Orthorhombic Cr5Mn from first principles

Cr5Mn was derived from Cr5Co (Cmmm) by replacing Co by Mn.

How was it computed?
PBEsol: plane-wave DFT (our DFT code), gave the structure
PET-OMat-S: machine-learned potential, relaxed for itself

Computing times, on virtual CPUs of a shared AMD EPYC server
Method | k-points | One run
PBEsol (our DFT code) | 10×10×13 | 2.3 min on 1 CPU
r2SCAN (VASP) | 10×10×13 | not given
PET-OMat-S | n/a | 1.8 s on 1 CPU
PBEsol+DMFT (w2dynamics) | 14×10×10 | not given
One run is the wall time to compute the 6-atom cell from scratch, at fixed geometry with those k-points, plus any analysis of its bands, orbitals and charges, which differs between methods. DMFT's k-points and times are for primitive cells, which can have fewer atoms, and one run covers its bands and all the iterations of its loop.

The formation energy's elemental references include antiferromagnetic fcc Mn. The density of states is a broadened average over interpolated bands, and can be 20% or more from the value at the Fermi level itself. Bulk Cr5Mn was computed with parallel spins. At its relaxed geometry under PBEsol, one antiparallel start ends within 15 meV per magnetic atom, so the true order is left open.

Where are the atoms?
The crystal is orthorhombic (Cmmm). Its primitive cell in JSON:
{"lattice_angstrom": [[1.9825, -5.9583, 0.0], [1.9825, 5.9583, 0.0], [0.0, 0.0, 2.805]], "species": ["Cr", "Cr", "Cr", "Cr", "Cr", "Mn"], "fractional": [[0.0, 0.0, 0.0], [0.6671, 0.3329, 0.0], [0.3329, 0.6671, 0.0], [0.8346, 0.1654, 0.5], [0.1654, 0.8346, 0.5], [0.5, 0.5, 0.5]]}

What is known of its stability?
At 0 K, PET-OMat-S finds no imaginary vibration in a supercell of 12 atoms.

What does the calculation predict?
Property | PBEsol | PET-OMat-S
Formation energy (eV/atom) | 0.007 | 0.007
Spin moment per atom (μB) | 0.02 | n/a
Volume per atom (Å³) | 11.04 | 11.48
Bulk modulus (GPa) | n/a | 181
Density of states at E_F (states/eV per atom) | 0.91 | n/a

It has no band gap in PBEsol, and the states at the Fermi level are mainly Cr d and Mn d. In VASP, PBEsol gives a density of states at E_F of 1.01 states/eV per atom. The hybrid HSEsol in our DFT code has no result, as its electronic state failed the program's own checks. The hybrid HSE06 in our DFT code has no result, as its electronic state failed the program's own checks. Dynamical mean-field theory (PBEsol+DMFT in w2dynamics; U = 4.5 eV and J = 0.7 eV on Cr d; U = 6 eV and J = 0.76 eV on Mn d) describes the paramagnet at 600 K. Such results depend on U and J. The paramagnet is a Fermi liquid. It has a mass enhancement of 1.3 and no large unscreened d moment.